Relaxed structures: AgNCO

Biaxial strain was applied to AgNCO in the (100) plane. Positive strain is tensile. The atoms and the rest of the lattice relaxed, so that the only stress is the imposed one.

AgNCO (Cmcm), relaxed in LDA (SIESTA) (doubtful: it relaxed to a cell whose proportions differ from the given one's by over 8%):
{"group": "Cmcm", "cell": {"a": 3.358, "b": 10.943, "c": 5.716}, "sites": [["Ag", "4a", 0, 0, 0], ["C", "4c", 0, 0.1419, 0.25], ["N", "4c", 0, 0.2519, 0.25], ["O", "4c", 0, 0.3658, 0.25]]}

AgNCO (Cmcm), -2% biaxial strain in the (100) plane, relaxed in r2SCAN+D3(BJ) (our DFT code):
{"group": "Cmcm", "cell": {"a": 3.927, "b": 10.703, "c": 5.706}, "sites": [["Ag", "4a", 0, 0, 0], ["C", "4c", 0, 0.1503, 0.75], ["N", "4c", 0, 0.2601, 0.75], ["O", "4c", 0, 0.3751, 0.75]]}

AgNCO (Cmcm), -2% biaxial strain in the (100) plane, relaxed in rVV10 (our DFT code):
{"group": "Cmcm", "cell": {"a": 3.947, "b": 10.822, "c": 5.833}, "sites": [["Ag", "4a", 0, 0, 0], ["C", "4c", 0, 0.1484, 0.75], ["N", "4c", 0, 0.258, 0.75], ["O", "4c", 0, 0.3732, 0.75]]}

AgNCO (Cmcm), -2% biaxial strain in the (100) plane, relaxed in HSE06+D3 (VASP) (doubtful: it relaxed to a cell whose proportions differ from the given one's by over 8%):
{"group": "Cmcm", "cell": {"a": 4.203, "b": 10.607, "c": 5.738}, "sites": [["Ag", "4a", 0, 0, 0], ["C", "4c", 0, 0.1512, 0.75], ["N", "4c", 0, 0.2614, 0.75], ["O", "4c", 0, 0.3775, 0.75]]}

AgNCO (Cmcm), -2% biaxial strain in the (100) plane, relaxed in LDA (SIESTA) (doubtful: it relaxed to a cell whose proportions differ from the given one's by over 8%):
{"group": "Cmcm", "cell": {"a": 3.587, "b": 10.726, "c": 5.6}, "sites": [["Ag", "4a", 0, 0, 0], ["C", "4c", 0, 0.1469, 0.25], ["N", "4c", 0, 0.2591, 0.25], ["O", "4c", 0, 0.3753, 0.25]]}

AgNCO (Cmcm), -1% biaxial strain in the (100) plane, relaxed in r2SCAN+D3(BJ) (our DFT code):
{"group": "Cmcm", "cell": {"a": 3.81, "b": 10.813, "c": 5.764}, "sites": [["Ag", "4a", 0, 0, 0], ["C", "4c", 0, 0.1477, 0.75], ["N", "4c", 0, 0.2564, 0.75], ["O", "4c", 0, 0.3702, 0.75]]}

AgNCO (Cmcm), -1% biaxial strain in the (100) plane, relaxed in rVV10 (our DFT code):
{"group": "Cmcm", "cell": {"a": 3.833, "b": 10.932, "c": 5.893}, "sites": [["Ag", "4a", 0, 0, 0], ["C", "4c", 0, 0.1457, 0.75], ["N", "4c", 0, 0.2542, 0.75], ["O", "4c", 0, 0.3683, 0.75]]}

AgNCO (Cmcm), -1% biaxial strain in the (100) plane, relaxed in HSE06+D3 (VASP) (doubtful: it relaxed to a cell whose proportions differ from the given one's by over 8%):
{"group": "Cmcm", "cell": {"a": 4.11, "b": 10.715, "c": 5.796}, "sites": [["Ag", "4a", 0, 0, 0], ["C", "4c", 0, 0.1487, 0.75], ["N", "4c", 0, 0.2578, 0.75], ["O", "4c", 0, 0.3727, 0.75]]}

AgNCO (Cmcm), -1% biaxial strain in the (100) plane, relaxed in LDA (SIESTA) (doubtful: it relaxed to a cell whose proportions differ from the given one's by over 8%):
{"group": "Cmcm", "cell": {"a": 3.473, "b": 10.836, "c": 5.657}, "sites": [["Ag", "4a", 0, 0, 0], ["C", "4c", 0, 0.1444, 0.25], ["N", "4c", 0, 0.2555, 0.25], ["O", "4c", 0, 0.3705, 0.25]]}

AgNCO (Cmcm), +1% biaxial strain in the (100) plane, relaxed in r2SCAN+D3(BJ) (our DFT code):
{"group": "Cmcm", "cell": {"a": 3.594, "b": 11.031, "c": 5.881}, "sites": [["Ag", "4a", 0, 0, 0], ["C", "4c", 0, 0.1423, 0.75], ["N", "4c", 0, 0.2489, 0.75], ["O", "4c", 0, 0.3604, 0.75]]}

AgNCO (Cmcm), +1% biaxial strain in the (100) plane, relaxed in rVV10 (our DFT code):
{"group": "Cmcm", "cell": {"a": 3.631, "b": 11.153, "c": 6.012}, "sites": [["Ag", "4a", 0, 0, 0], ["C", "4c", 0, 0.1401, 0.75], ["N", "4c", 0, 0.2465, 0.75], ["O", "4c", 0, 0.3582, 0.75]]}

AgNCO (Cmcm), +1% biaxial strain in the (100) plane, relaxed in HSE06+D3 (VASP) (doubtful: it relaxed to a cell whose proportions differ from the given one's by over 8%):
{"group": "Cmcm", "cell": {"a": 3.926, "b": 10.931, "c": 5.913}, "sites": [["Ag", "4a", 0, 0, 0], ["C", "4c", 0, 0.1435, 0.75], ["N", "4c", 0, 0.2506, 0.75], ["O", "4c", 0, 0.3631, 0.75]]}

AgNCO (Cmcm), +1% biaxial strain in the (100) plane, relaxed in LDA (SIESTA) (doubtful: it relaxed to a cell whose proportions differ from the given one's by over 8%):
{"group": "Cmcm", "cell": {"a": 3.268, "b": 11.055, "c": 5.772}, "sites": [["Ag", "4a", 0, 0, 0], ["C", "4c", 0, 0.1395, 0.75], ["N", "4c", 0, 0.2485, 0.75], ["O", "4c", 0, 0.3611, 0.75]]}

AgNCO (Cmcm), +2% biaxial strain in the (100) plane, relaxed in r2SCAN+D3(BJ) (our DFT code) (doubtful):
{"group": "Cmcm", "cell": {"a": 3.509, "b": 11.14, "c": 5.939}, "sites": [["Ag", "4a", 0, 0, 0], ["C", "4c", 0, 0.1396, 0.75], ["N", "4c", 0, 0.2452, 0.75], ["O", "4c", 0, 0.3554, 0.75]]}

AgNCO (Cmcm), +2% biaxial strain in the (100) plane, relaxed in rVV10 (our DFT code):
{"group": "Cmcm", "cell": {"a": 3.552, "b": 11.263, "c": 6.071}, "sites": [["Ag", "4a", 0, 0, 0], ["C", "4c", 0, 0.1372, 0.75], ["N", "4c", 0, 0.2426, 0.75], ["O", "4c", 0, 0.353, 0.75]]}

AgNCO (Cmcm), +2% biaxial strain in the (100) plane, relaxed in HSE06+D3 (VASP) (doubtful: it relaxed to a cell whose proportions differ from the given one's by over 8%):
{"group": "Cmcm", "cell": {"a": 3.843, "b": 11.039, "c": 5.972}, "sites": [["Ag", "4a", 0, 0, 0], ["C", "4c", 0, 0.1409, 0.75], ["N", "4c", 0, 0.2469, 0.75], ["O", "4c", 0, 0.3583, 0.75]]}

AgNCO (Cmcm), +2% biaxial strain in the (100) plane, relaxed in LDA (SIESTA) (doubtful: it relaxed to a cell whose proportions differ from the given one's by over 8%):
{"group": "Cmcm", "cell": {"a": 3.202, "b": 11.164, "c": 5.829}, "sites": [["Ag", "4a", 0, 0, 0], ["C", "4c", 0, 0.137, 0.75], ["N", "4c", 0, 0.245, 0.75], ["O", "4c", 0, 0.3564, 0.75]]}

AgNCO (Cmcm), +2% biaxial strain in the (100) plane, other dimensions held, relaxed in r2SCAN+D3(BJ) (our DFT code):
{"group": "Cmcm", "cell": {"a": 3.698, "b": 11.14, "c": 5.939}, "sites": [["Ag", "4a", 0, 0, 0], ["C", "4c", 0, 0.1396, 0.75], ["N", "4c", 0, 0.2453, 0.75], ["O", "4c", 0, 0.3553, 0.75]]}

AgNCO (Cmcm), +2% biaxial strain in the (100) plane, other dimensions held, relaxed in rVV10 (our DFT code):
{"group": "Cmcm", "cell": {"a": 3.726, "b": 11.263, "c": 6.071}, "sites": [["Ag", "4a", 0, 0, 0], ["C", "4c", 0, 0.1372, 0.75], ["N", "4c", 0, 0.2427, 0.75], ["O", "4c", 0, 0.3529, 0.75]]}

AgNCO (Cmcm), +2% biaxial strain in the (100) plane, other dimensions held, relaxed in HSE06+D3 (VASP) (doubtful: it relaxed to a cell whose proportions differ from the given one's by over 8%):
{"group": "Cmcm", "cell": {"a": 4.008, "b": 11.039, "c": 5.972}, "sites": [["Ag", "4a", 0, 0, 0], ["C", "4c", 0, 0.1406, 0.75], ["N", "4c", 0, 0.2468, 0.75], ["O", "4c", 0, 0.3579, 0.75]]}

AgNCO (Cmcm), +2% biaxial strain in the (100) plane, other dimensions held, relaxed in LDA (SIESTA) (doubtful: it relaxed to a cell whose proportions differ from the given one's by over 8%):
{"group": "Cmcm", "cell": {"a": 3.358, "b": 11.164, "c": 5.829}, "sites": [["Ag", "4a", 0, 0, 0], ["C", "4c", 0, 0.1371, 0.25], ["N", "4c", 0, 0.2452, 0.25], ["O", "4c", 0, 0.3565, 0.25]]}
